Computed properties of Ca5OS4 (I4/mmm)

Ca5OS4 was modelled from Pb5OS4 (I4/mmm; itself made from PbS by substitution) by replacing Pb by Ca.

How was it computed?
PBEsol: plane-wave DFT (VASP), gave the structure
MACE-MPA-0: machine-learned potential, relaxed for itself
SCAN: meta-GGA DFT (VASP), at the PBEsol geometry

Computing times, on virtual CPUs of a shared server
Method | k-points | One run
PBEsol (VASP) | 6×6×6 | 3.8 min on 1 CPU
SCAN (VASP) | 6×6×6 | 7 min on 2 CPUs
MACE-MPA-0 | n/a | under 1 s on 1 CPU
One run is the wall time to compute the 10-atom cell from scratch, at fixed geometry with those k-points, plus any analysis of its bands, orbitals and charges, which differs between methods.

A machine-learned potential finds that this structure, once disturbed, distorts and gains at least 23 meV per atom. The formation energy's elemental references include the S8 molecule.

Where are the atoms?
data_Ca5OS4
_symmetry_space_group_name_H-M 'I4/mmm'
_symmetry_Int_Tables_number 139
_cell_length_a 3.915
_cell_length_b 3.915
_cell_length_c 27.231
_cell_angle_alpha 90
_cell_angle_beta 90
_cell_angle_gamma 90
loop_
_atom_site_label
_atom_site_fract_x
_atom_site_fract_y
_atom_site_fract_z
O1 0 0 0.5
S1 0 0 0.0967
S2 0 0 0.3035
Ca1 0 0 0.4118
Ca2 0 0 0
Ca3 0 0 0.1995

What does the calculation predict?
Property | Method and value
Band gap (eV) | PBEsol gives 2.02, SCAN gives 2.58
Formation energy (eV/atom) | PBEsol gives −2.273, MACE-MPA-0 gives −2.243
Volume per atom (Å³) | PBEsol gives 20.87, MACE-MPA-0 gives 21.76
Bulk modulus (GPa) | MACE-MPA-0 gives 57
Harmonic-mean electron mass (m_e) | PBEsol gives 0.433
Harmonic-mean hole mass (m_e) | PBEsol gives 0.52

In PBEsol the gap is nearly direct; the valence edge is mainly S p; the conduction edge is mainly Ca d.

What is known of its stability?
At 0 K, MACE-MPA-0 finds it unstable, with imaginary vibration at the zone centre (down to 143i cm⁻¹).